Relaxed structures: BAs

Biaxial strain was applied to BAs in the (0001) plane. Positive strain is tensile. The atoms and the rest of the lattice relaxed, so that the only stress is the imposed one.

BAs (P63/mmc), relaxed in r2SCAN+rVV10 (VASP):
{"group": "P6_3/mmc", "cell": {"a": 3.368, "c": 7.514}, "sites": [["As", "2d", "1/3", "2/3", 0.75], ["B", "2b", 0, 0, 0.25]]}

BAs (P63/mmc), relaxed in LDA (GPAW):
{"group": "P6_3/mmc", "cell": {"a": 3.346, "c": 7.213}, "sites": [["As", "2d", "1/3", "2/3", 0.75], ["B", "2b", 0, 0, 0.25]]}

BAs (P63/mmc), -1% biaxial strain in the (0001) plane, relaxed in r2SCAN+rVV10 (VASP):
{"group": "P6_3/mmc", "cell": {"a": 3.334, "c": 7.508}, "sites": [["As", "2d", "1/3", "2/3", 0.75], ["B", "2b", 0, 0, 0.25]]}

BAs (P63/mmc), -1% biaxial strain in the (0001) plane, relaxed in rev-vdW-DF2 (VASP):
{"group": "P6_3/mmc", "cell": {"a": 3.355, "c": 7.323}, "sites": [["As", "2d", "1/3", "2/3", 0.75], ["B", "2b", 0, 0, 0.25]]}

BAs (P63/mmc), -1% biaxial strain in the (0001) plane, relaxed in LDA (GPAW):
{"group": "P6_3/mmc", "cell": {"a": 3.312, "c": 7.216}, "sites": [["As", "2d", "1/3", "2/3", 0.75], ["B", "2b", 0, 0, 0.25]]}

BAs (P63/mmc), -0.5% biaxial strain in the (0001) plane, relaxed in r2SCAN+rVV10 (VASP):
{"group": "P6_3/mmc", "cell": {"a": 3.351, "c": 7.511}, "sites": [["As", "2d", "1/3", "2/3", 0.75], ["B", "2b", 0, 0, 0.25]]}

BAs (P63/mmc), -0.5% biaxial strain in the (0001) plane, relaxed in rev-vdW-DF2 (VASP):
{"group": "P6_3/mmc", "cell": {"a": 3.372, "c": 7.324}, "sites": [["As", "2d", "1/3", "2/3", 0.75], ["B", "2b", 0, 0, 0.25]]}

BAs (P63/mmc), -0.5% biaxial strain in the (0001) plane, relaxed in LDA (GPAW):
{"group": "P6_3/mmc", "cell": {"a": 3.329, "c": 7.215}, "sites": [["As", "2d", "1/3", "2/3", 0.75], ["B", "2b", 0, 0, 0.25]]}

BAs (P63/mmc), +0.5% biaxial strain in the (0001) plane, relaxed in r2SCAN+rVV10 (VASP):
{"group": "P6_3/mmc", "cell": {"a": 3.385, "c": 7.515}, "sites": [["As", "2d", "1/3", "2/3", 0.75], ["B", "2b", 0, 0, 0.25]]}

BAs (P63/mmc), +0.5% biaxial strain in the (0001) plane, relaxed in rev-vdW-DF2 (VASP):
{"group": "P6_3/mmc", "cell": {"a": 3.406, "c": 7.324}, "sites": [["As", "2d", "1/3", "2/3", 0.75], ["B", "2b", 0, 0, 0.25]]}

BAs (P63/mmc), +0.5% biaxial strain in the (0001) plane, relaxed in LDA (GPAW):
{"group": "P6_3/mmc", "cell": {"a": 3.362, "c": 7.212}, "sites": [["As", "2d", "1/3", "2/3", 0.75], ["B", "2b", 0, 0, 0.25]]}

BAs (P63/mmc), +1% biaxial strain in the (0001) plane, relaxed in r2SCAN+rVV10 (VASP):
{"group": "P6_3/mmc", "cell": {"a": 3.401, "c": 7.516}, "sites": [["As", "2d", "1/3", "2/3", 0.75], ["B", "2b", 0, 0, 0.25]]}

BAs (P63/mmc), +1% biaxial strain in the (0001) plane, relaxed in rev-vdW-DF2 (VASP):
{"group": "P6_3/mmc", "cell": {"a": 3.423, "c": 7.323}, "sites": [["As", "2d", "1/3", "2/3", 0.75], ["B", "2b", 0, 0, 0.25]]}

BAs (P63/mmc), +1% biaxial strain in the (0001) plane, relaxed in LDA (GPAW):
{"group": "P6_3/mmc", "cell": {"a": 3.379, "c": 7.211}, "sites": [["As", "2d", "1/3", "2/3", 0.75], ["B", "2b", 0, 0, 0.25]]}

BAs (P63/mmc), +1% biaxial strain in the (0001) plane, other dimensions held, relaxed in r2SCAN+rVV10 (VASP):
{"group": "P6_3/mmc", "cell": {"a": 3.401, "c": 7.514}, "sites": [["As", "2d", "1/3", "2/3", 0.75], ["B", "2b", 0, 0, 0.25]]}

BAs (P63/mmc), +1% biaxial strain in the (0001) plane, other dimensions held, relaxed in rev-vdW-DF2 (VASP):
{"group": "P6_3/mmc", "cell": {"a": 3.423, "c": 7.324}, "sites": [["As", "2d", "1/3", "2/3", 0.75], ["B", "2b", 0, 0, 0.25]]}

BAs (P63/mmc), +1% biaxial strain in the (0001) plane, other dimensions held, relaxed in LDA (GPAW):
{"group": "P6_3/mmc", "cell": {"a": 3.379, "c": 7.213}, "sites": [["As", "2d", "1/3", "2/3", 0.75], ["B", "2b", 0, 0, 0.25]]}
